Relaxed structures: PtSe2

One point defect at a time was put into a sheet of PtSe2: Se vacancy; Pt vacancy. The perfect cell has 36 atoms. Its lattice was held, and the atoms relaxed.

A neutral Se vacancy in a sheet of PtSe2, 36-atom cell, relaxed in PBE (VASP):
35
Lattice="-11.2421 -6.4906 0 11.2421 -6.4906 0 0 0 15.5614" pbc="T T F"
Se -3.751 -10.814 6.486
Se 0.014 -10.826 6.456
Se -9.368 -7.556 6.456
Se -5.611 -7.578 6.486
Se -1.879 -7.571 6.486
Se 1.874 -7.561 6.486
Se 5.626 -7.571 6.486
Se -7.509 -4.335 6.456
Se -3.744 -4.323 6.486
Se 0.001 -4.332 6.486
Se 3.746 -4.332 6.486
Se -1.883 -1.087 6.486
Pt 1.874 -9.781 7.729
Pt -11.203 -6.468 7.729
Pt -7.534 -6.468 7.729
Pt -5.631 -9.72 7.794
Pt -1.866 -9.74 7.776
Pt -3.767 -6.49 7.794
Pt 0.009 -6.508 7.794
Pt 3.738 -6.508 7.794
Pt 7.514 -6.49 7.794
Pt -5.628 -3.25 7.776
Pt -1.863 -3.229 7.794
Pt 1.874 -3.237 7.776
Se -1.812 -11.897 9.083
Se -3.746 -8.655 9.101
Se 0.028 -8.709 9.083
Se 3.719 -8.709 9.083
Se -7.528 -8.602 9.083
Se -5.682 -5.406 9.083
Se -1.874 -5.409 9.087
Se 1.874 -5.408 9.101
Se 5.621 -5.409 9.087
Se -3.749 -2.164 9.101
Se 0.033 -2.112 9.083
